Computed properties of K2BaS2 (I4/mmm)

K2BaS2 was built from Li2BaS2 (I4/mmm) by replacing Li by K.

Structure relaxed by HSE06 in the program VASP. Also run on that structure: all-electron LDA+SOC (FLEUR). Relaxed separately: r2SCAN (VASP).

Computing times, on virtual CPUs of a shared AMD EPYC server
Method | k-points | One run
HSE06 (VASP) | 4×4×4 | not given
r2SCAN (VASP) | 6×6×6 | not given
LDA+SOC (FLEUR) | 6×6×6 | 13 min on 1 CPU
rSCAN (Quantum ESPRESSO) | 6×6×6 | not given
r2SCAN0 (VASP) | 4×4×4 | not given
One run is the wall time to compute the 5-atom cell from scratch, at fixed geometry with those k-points, plus any analysis of its bands, orbitals and charges, which differs between methods. Semilocal runs correct the energies, forces and stresses of HSE06 (VASP) and r2SCAN0 (VASP) for a coarse k-mesh, and a single run's time leaves them out.

A machine-learned potential finds that this structure, once disturbed, distorts and gains at least 170 meV per atom. The formation energy's elemental references include the S8 molecule. The HSE06 k-mesh is coarse, which can put its gap about 0.05 eV off.

Property | HSE06 | r2SCAN | LDA+SOC
Band gap (eV) | 3.02 | 2.35 | 1.87
Formation energy (eV/atom) | −1.253 | −1.409 | n/a
Volume per atom (Å³) | 30.05 | 29.90 | n/a
Harmonic-mean electron mass (m_e) | n/a | 0.583 | n/a
Harmonic-mean hole mass (m_e) | n/a | 7.14 | 6.33

In HSE06 the gap is indirect; the valence edge is mainly S p; the conduction edge is mainly K d and Ba d. r2SCAN0 typically makes a semiconductor's gap 0.7 eV too wide. The hybrid r2SCAN0 in the program VASP disagrees on the band gap, giving 3.86 eV.

At 0 K, PBEsol in the program VASP finds it unstable against strain.

The crystal is tetragonal (I4/mmm). Its primitive cell in extended XYZ format, in Å:
5
Lattice="0 -4.3916 0 -4.3916 0 0 2.1958 -2.1958 -7.791" pbc="T T T"
K -2.196 -4.392 -3.895
K 0 -2.196 -3.895
S -2.196 -2.196 -1.772
S 0 -4.392 -6.019
Ba 0 0 0

Ba has 8 S at 3.58 Å.